Relaxed structures: Ta2Nb2TiC5

One point defect at a time was put into Ta2Nb2TiC5: C vacancy (site 1 of 5); C vacancy (site 4 of 5); Nb vacancy (site 2 of 2). The perfect cell has 30 atoms. Its lattice was held, and the atoms relaxed.

A neutral C vacancy (site 1 of 5) in Ta2Nb2TiC5 (Cm), 30-atom cell, relaxed in PBE (Quantum ESPRESSO):
29
Lattice="-5.2244 -4.722 0.0015 -5.2244 4.722 0.0015 3.8014 0 -6.7135" pbc="T T T"
Ta -6.594 0 -6.632
C -2.825 -3.164 -6.047
C -2.827 0 -6.024
C -2.825 3.164 -6.047
Nb -4.277 -1.618 -5.358
Nb -4.277 1.618 -5.358
Nb 0.941 0 -5.327
C -0.486 -1.559 -4.664
C -5.718 0 -4.691
C -0.486 1.559 -4.664
Ta -1.946 0 -4.108
Ta -1.888 -3.121 -3.999
Ta -1.888 3.121 -3.999
C -3.34 -1.569 -3.332
C 1.881 0 -3.335
C -3.34 1.569 -3.332
Ti -4.675 -3.063 -2.731
Ti -4.746 0 -2.692
Ti -4.675 3.063 -2.731
C -6.145 -1.583 -2.03
C -6.145 1.583 -2.03
Nb -2.44 -1.626 -1.304
Nb -7.624 0 -1.34
Nb -2.44 1.626 -1.304
C -3.829 -3.147 -0.708
C -3.817 0 -0.689
C -3.829 3.147 -0.708
Ta -5.216 -1.59 -0.044
Ta -5.216 1.59 -0.044

A neutral C vacancy (site 4 of 5) in Ta2Nb2TiC5 (Cm), 30-atom cell, relaxed in PBE (Quantum ESPRESSO):
29
Lattice="-5.2244 -4.722 0.0015 -5.2244 4.722 0.0015 3.8014 0 -6.7135" pbc="T T T"
C -2.831 -3.132 -6.039
C -2.831 3.132 -6.039
Nb -4.319 -1.637 -5.301
Nb 0.964 0 -5.341
Nb -4.319 1.637 -5.301
C -0.479 -1.573 -4.691
C -5.695 0 -4.69
C -0.479 1.573 -4.691
Ta -1.877 -3.136 -4.009
Ta -1.877 3.136 -4.009
Ta -1.827 0 -3.938
C -3.332 -1.559 -3.359
C -3.332 1.559 -3.359
C -8.552 0 -3.333
Ti -4.743 -3.118 -2.687
Ti -4.741 0 -2.689
Ti -4.743 3.118 -2.687
C -6.151 -1.561 -2.017
C -0.928 0 -2.04
C -6.151 1.561 -2.017
Nb -7.672 0 -1.415
Nb -2.404 -1.583 -1.349
Nb -2.404 1.583 -1.349
C -3.826 -3.148 -0.674
C -3.834 0 -0.672
C -3.826 3.148 -0.674
Ta -5.18 -1.63 -0.073
Ta -5.18 1.63 -0.073
Ta -0.011 0 -0.032

A neutral Nb vacancy (site 2 of 2) in Ta2Nb2TiC5 (Cm), 30-atom cell, relaxed in PBE (Quantum ESPRESSO):
29
Lattice="-5.2244 -4.722 0.0015 -5.2244 4.722 0.0015 3.8014 0 -6.7135" pbc="T T T"
Ta -1.472 1.574 -6.688
C -2.814 -0.028 -6.054
C -2.814 3.176 -6.054
C -2.817 -3.148 -6.03
Nb 0.947 -0.067 -5.351
Nb -4.278 -1.507 -5.349
C -0.508 -1.538 -4.675
C -5.733 -0.036 -4.673
C -0.497 1.574 -4.683
Ta -1.833 -3.148 -4.061
Ta -1.976 0.047 -4.011
Ta -1.976 3.101 -4.011
C -3.341 -1.569 -3.351
C 1.884 -0.005 -3.352
C -3.321 1.574 -3.291
Ti -4.762 -3.148 -2.752
Ti -4.761 0.018 -2.714
Ti -4.761 3.13 -2.714
C -6.149 -1.586 -2.025
C -0.924 0.012 -2.026
C -6.136 1.574 -2.033
Nb -2.375 -1.6 -1.323
Nb -7.599 0.026 -1.322
Nb -2.371 1.574 -1.279
C -3.81 -3.148 -0.744
C -3.816 -0.003 -0.68
C -3.816 3.151 -0.68
Ta -5.143 -1.619 -0.02
Ta -10.367 0.045 -0.019
